Relaxed structures: B2NP

Films of B2NP with (110) faces were cut to different thicknesses. Each has the bulk's composition, and bare surfaces. Indices refer to the conventional cell of the ordered crystal (Pmc21). The in-plane lattice was held at the bulk's, and all atoms relaxed.

B2NP (Pmc21), relaxed in HSE06:
{"group": "Pmc2_1", "cell": {"a": 2.87, "b": 5.017, "c": 4.761}, "sites": [["B", "2a", 0, 0.3635, 0.531], ["B", "2b", 0.5, 0.2127, 0.9709], ["N", "2a", 0, 0.3561, 0.8735], ["P", "2b", 0.5, 0.166, 0.3746]]}

The (110) surface of B2NP (Pmc21), 5.0 Å film, relaxed in HSE06:
16
Lattice="4.7613 0 0 0 5.7793 0 0 0 16.5541" pbc="T T F"
P 4.064 1.533 5.526
B 0.235 3.133 5.998
B 2.328 1.794 6.059
N 1.707 3.116 6.091
N 4.087 4.299 6.064
B 4.707 5.621 6.096
B 2.616 4.279 6.161
P 1.683 0.102 6.628
P 4.063 2.741 9.926
B 0.236 4.344 10.393
B 4.709 1.049 10.495
B 2.326 3.002 10.458
N 1.707 4.324 10.49
N 4.087 5.507 10.463
B 2.615 5.49 10.556
P 1.683 1.311 11.029

The (110) surface of B2NP (Pmc21), 5.0 Å film, relaxed in PBEsol:
16
Lattice="4.7639 0 0 0 5.782 0 0 0 16.5541" pbc="T T F"
P 4.069 1.54 5.803
B 2.33 1.804 6.319
B 0.232 3.138 6.269
N 4.088 4.306 6.323
N 1.707 3.127 6.354
B 2.617 4.291 6.419
B 4.708 5.63 6.355
P 1.687 0.112 6.863
P 4.069 2.733 9.691
B 0.235 4.336 10.135
B 4.712 1.041 10.235
B 2.326 2.997 10.199
N 1.706 4.321 10.231
N 4.089 5.5 10.2
B 2.614 5.489 10.285
P 1.687 1.305 10.751

The (110) surface of B2NP (Pmc21), 5.0 Å film, relaxed in r2SCAN:
16
Lattice="4.7839 0 0 0 5.8013 0 0 0 16.5541" pbc="T T F"
P 4.082 1.542 5.744
B 0.235 3.145 6.209
B 2.342 1.802 6.265
N 1.714 3.127 6.299
N 4.106 4.316 6.267
B 4.729 5.643 6.295
B 2.629 4.295 6.364
P 1.69 0.101 6.803
P 4.082 2.754 9.751
B 0.237 4.361 10.191
B 4.734 1.052 10.289
B 2.337 3.013 10.259
N 1.714 4.34 10.287
B 2.627 5.511 10.346
N 4.106 5.529 10.255
P 1.69 1.313 10.81

The (110) surface of B2NP (Pmc21), 7.5 Å film, relaxed in HSE06:
24
Lattice="4.7613 0 0 0 5.7793 0 0 0 19.0443" pbc="T T F"
P 4.132 1.454 6.356
B 2.407 1.755 6.922
B 2.662 4.231 6.959
N 4.073 4.284 6.954
P 1.71 0.036 7.342
B 0.122 3.02 7.294
N 1.789 3.047 7.388
B 4.558 5.616 7.523
P 4.173 2.831 9.093
B 2.245 3.088 9.055
B 2.512 5.609 9.184
N 4.136 5.674 9.183
B 0.131 4.436 9.86
N 1.755 4.371 9.861
B 4.626 1.178 9.989
P 1.792 1.434 9.951
B 2.178 4.429 11.521
N 4.169 1.218 11.656
P 4.09 4.23 11.702
B 2.503 1.245 11.75
B 0.282 0.035 12.085
B 0.026 2.511 12.122
N 1.693 5.761 12.091
P 1.751 2.811 12.688

The (110) surface of B2NP (Pmc21), 7.5 Å film, relaxed in PBEsol:
24
Lattice="4.7639 0 0 0 5.782 0 0 0 19.0443" pbc="T T F"
P 4.139 1.458 6.374
B 2.407 1.761 6.922
B 2.66 4.242 6.959
N 4.08 4.289 6.957
P 1.709 0.046 7.339
B 0.13 3.03 7.298
N 1.785 3.057 7.392
B 4.563 5.62 7.531
P 4.173 2.83 9.097
B 2.243 3.092 9.051
B 2.514 5.611 9.182
N 4.135 5.675 9.184
P 1.791 1.438 9.947
B 0.132 4.439 9.862
N 1.753 4.375 9.861
B 4.625 1.175 9.994
B 2.181 4.43 11.513
B 2.512 1.237 11.747
N 4.167 1.211 11.652
P 4.091 4.222 11.706
B 0.278 0.025 12.085
B 0.025 2.506 12.123
N 1.698 5.76 12.088
P 1.757 2.81 12.67

The (110) surface of B2NP (Pmc21), 7.5 Å film, relaxed in r2SCAN:
24
Lattice="4.7839 0 0 0 5.8013 0 0 0 19.0443" pbc="T T F"
P 4.147 1.461 6.341
B 2.416 1.754 6.899
B 2.671 4.243 6.939
N 4.089 4.299 6.934
P 1.72 0.031 7.325
B 0.115 3.031 7.279
N 1.799 3.051 7.365
B 4.59 5.633 7.486
P 4.194 2.844 9.091
B 2.266 3.095 9.071
B 2.522 5.634 9.183
N 4.156 5.696 9.184
B 0.13 4.449 9.861
N 1.764 4.387 9.861
B 4.658 1.186 9.973
P 1.802 1.437 9.954
B 2.198 4.45 11.558
N 4.191 1.231 11.68
P 4.112 4.25 11.72
B 2.507 1.251 11.765
B 0.279 0.038 12.105
B 0.024 2.528 12.145
N 1.697 5.784 12.11
P 1.755 2.821 12.704

The (110) surface of B2NP (Pmc21), 10.0 Å film, relaxed in HSE06:
32
Lattice="4.7613 0 0 0 5.7793 0 0 0 21.5344" pbc="T T F"
P 4.137 1.468 6.344
B 2.415 1.767 6.924
B 2.668 4.236 6.976
N 4.078 4.291 6.976
P 1.709 0.045 7.316
B 0.122 3.019 7.308
N 1.797 3.052 7.424
B 4.559 5.635 7.531
P 4.181 2.832 9.106
B 2.257 3.102 9.085
B 2.52 5.629 9.148
N 4.133 5.703 9.178
B 0.133 4.452 9.834
P 1.767 1.413 9.947
N 1.773 4.424 9.863
B 4.603 1.203 10.072
B 2.222 4.484 11.462
P 4.148 4.275 11.587
B 2.514 1.236 11.701
N 4.154 1.264 11.671
B 0.139 0.058 12.386
B 4.638 2.585 12.449
P 1.801 2.855 12.429
N 1.752 5.763 12.356
B 2.179 0.052 14.003
N 4.177 2.636 14.11
B 2.503 2.668 14.226
P 4.089 5.642 14.218
N 1.697 1.397 14.558
B 0.287 1.452 14.558
B 0.034 3.921 14.61
P 1.756 4.22 15.191

The (110) surface of B2NP (Pmc21), 10.0 Å film, relaxed in PBEsol:
32
Lattice="4.7639 0 0 0 5.782 0 0 0 21.5344" pbc="T T F"
P 4.145 1.474 6.361
B 2.415 1.776 6.922
B 2.667 4.25 6.978
N 4.085 4.298 6.982
P 1.709 0.058 7.311
B 0.131 3.031 7.314
N 1.794 3.063 7.431
B 4.565 5.643 7.539
P 4.181 2.834 9.111
B 2.254 3.111 9.082
B 2.522 5.635 9.145
N 4.134 5.709 9.179
B 0.134 4.458 9.835
P 1.766 1.421 9.944
N 1.771 4.432 9.863
B 4.602 1.202 10.075
B 2.22 4.488 11.459
P 4.148 4.269 11.591
B 2.516 1.232 11.7
N 4.153 1.258 11.672
B 0.14 0.055 12.39
P 1.799 2.856 12.423
N 1.752 5.763 12.355
B 4.636 2.579 12.452
B 2.183 0.047 13.995
N 4.176 2.627 14.104
B 2.513 2.659 14.221
P 4.091 5.632 14.224
B 0.285 1.44 14.556
N 1.704 1.392 14.553
B 0.033 3.914 14.613
P 1.763 4.216 15.173

The (110) surface of B2NP (Pmc21), 10.0 Å film, relaxed in r2SCAN:
32
Lattice="4.7839 0 0 0 5.8013 0 0 0 21.5344" pbc="T T F"
P 4.152 1.473 6.325
B 2.424 1.764 6.897
B 2.677 4.248 6.951
N 4.093 4.305 6.952
P 1.719 0.04 7.296
B 0.114 3.029 7.289
N 1.807 3.055 7.398
B 4.589 5.651 7.496
P 4.202 2.844 9.097
B 2.277 3.106 9.088
B 2.529 5.652 9.141
N 4.152 5.724 9.17
B 0.129 4.464 9.83
P 1.777 1.415 9.944
N 1.783 4.436 9.858
B 4.632 1.211 10.058
B 2.241 4.498 11.476
P 4.169 4.294 11.591
B 2.521 1.244 11.704
N 4.175 1.273 11.676
B 0.137 0.057 12.394
B 4.669 2.603 12.447
P 1.81 2.865 12.437
N 1.76 5.786 12.365
B 2.197 0.058 14.039
N 4.199 2.654 14.136
B 2.506 2.68 14.246
P 4.11 5.669 14.239
N 1.701 1.404 14.582
B 0.285 1.461 14.583
B 0.032 3.945 14.637
P 1.76 4.236 15.21

The (110) surface of B2NP (Pmc21), 12.5 Å film, relaxed in HSE06:
40
Lattice="4.7613 0 0 0 5.7793 0 0 0 24.0246" pbc="T T F"
P 4.137 1.469 6.344
B 2.417 1.77 6.927
B 2.67 4.241 6.974
N 4.081 4.296 6.975
P 1.711 0.046 7.322
B 0.124 3.024 7.304
N 1.799 3.058 7.423
B 4.561 5.638 7.536
P 4.186 2.839 9.097
B 2.262 3.109 9.086
B 2.523 5.63 9.155
N 4.134 5.708 9.189
B 0.132 4.448 9.838
P 1.767 1.42 9.932
N 1.777 4.427 9.885
B 4.602 1.222 10.078
B 2.233 4.499 11.49
P 4.155 4.274 11.593
B 2.523 1.257 11.67
N 4.15 1.292 11.668
N 1.77 0.038 12.356
B 0.142 0.073 12.355
P 1.775 2.835 12.431
B 4.614 2.61 12.534
B 2.222 0.108 13.947
N 4.157 2.682 14.14
P 4.148 5.689 14.093
B 2.513 2.661 14.187
N 1.754 1.401 14.836
B 0.142 1.479 14.87
B 4.642 4 14.939
P 1.805 4.27 14.927
B 2.18 1.471 16.489
N 4.18 4.051 16.602
P 4.092 1.284 16.703
B 2.505 4.086 16.721
N 1.7 2.813 17.05
B 0.29 2.868 17.05
B 0.036 5.339 17.098
P 1.757 5.64 17.68

The (110) surface of B2NP (Pmc21), 12.5 Å film, relaxed in PBEsol:
40
Lattice="4.7639 0 0 0 5.782 0 0 0 24.0246" pbc="T T F"
P 4.145 1.478 6.363
B 2.417 1.782 6.926
B 2.67 4.258 6.977
N 4.089 4.307 6.981
P 1.713 0.062 7.318
B 0.134 3.038 7.309
N 1.797 3.073 7.43
B 4.568 5.648 7.544
P 4.186 2.843 9.102
B 2.26 3.121 9.083
B 2.526 5.638 9.153
N 4.135 5.716 9.192
B 0.133 4.456 9.84
P 1.766 1.432 9.928
N 1.775 4.437 9.886
B 4.603 1.225 10.081
B 2.231 4.507 11.488
P 4.154 4.271 11.598
B 2.524 1.257 11.668
N 4.151 1.291 11.67
N 1.769 0.039 12.355
B 0.142 0.073 12.356
P 1.772 2.841 12.427
B 4.612 2.606 12.536
B 2.221 0.106 13.944
N 4.157 2.675 14.138
P 4.148 5.681 14.097
B 2.515 2.657 14.185
N 1.754 1.397 14.833
B 0.144 1.475 14.872
B 4.642 3.992 14.942
P 1.804 4.269 14.922
B 2.186 1.464 16.48
N 4.179 4.04 16.595
P 4.094 1.268 16.706
B 2.516 4.074 16.715
N 1.707 2.806 17.044
B 0.288 2.855 17.048
B 0.036 5.33 17.099
P 1.764 5.634 17.661

The (110) surface of B2NP (Pmc21), 12.5 Å film, relaxed in r2SCAN:
40
Lattice="4.7839 0 0 0 5.8013 0 0 0 24.0246" pbc="T T F"
P 4.153 1.472 6.319
B 2.425 1.765 6.893
B 2.678 4.251 6.943
N 4.095 4.308 6.945
P 1.721 0.039 7.295
B 0.115 3.03 7.28
N 1.81 3.058 7.391
B 4.591 5.652 7.492
P 4.206 2.849 9.084
B 2.281 3.11 9.082
B 2.532 5.651 9.141
N 4.152 5.727 9.175
B 0.128 4.459 9.829
P 1.776 1.421 9.923
N 1.787 4.437 9.873
B 4.631 1.229 10.059
B 2.252 4.509 11.494
P 4.176 4.292 11.591
B 2.529 1.263 11.667
N 4.17 1.3 11.665
N 1.778 0.035 12.36
B 0.137 0.072 12.357
P 1.784 2.844 12.434
B 4.644 2.627 12.53
B 2.239 0.106 13.965
P 4.168 5.716 14.102
B 2.519 2.677 14.196
N 4.179 2.699 14.151
N 1.76 1.409 14.85
B 0.14 1.485 14.883
B 4.673 4.026 14.943
P 1.814 4.287 14.941
B 2.199 1.484 16.533
N 4.202 4.078 16.633
P 4.113 1.296 16.729
B 2.507 4.106 16.745
N 1.703 2.828 17.08
B 0.287 2.885 17.082
B 0.033 5.372 17.132
P 1.761 5.664 17.706
